Relaxed structures: CoNiO2

In CoNiO2, every Ni atom was replaced by Mn, Cd or Pt. Each began in the structure of CoNiO2, and the atoms and the lattice relaxed within its symmetry.

CoMnO2 (R-3m), spin-polarized, relaxed in PBE (GPAW) (doubtful):
{"group": "R-3m", "cell": {"a": 3.051, "c": 15.197}, "sites": [["Co", "3b", 0, 0, 0.5], ["Mn", "3a", 0, 0, 0], ["O", "6c", 0, 0, 0.2505]]}

CoCdO2 (R-3m), held on the lattice of CoNiO2, spin-polarized, relaxed in PBE (GPAW):
{"group": "R-3m", "cell": {"a": 2.911, "c": 15.195}, "sites": [["Cd", "3a", 0, 0, 0], ["Co", "3b", 0, 0, 0.5], ["O", "6c", 0, 0, 0.2394]]}
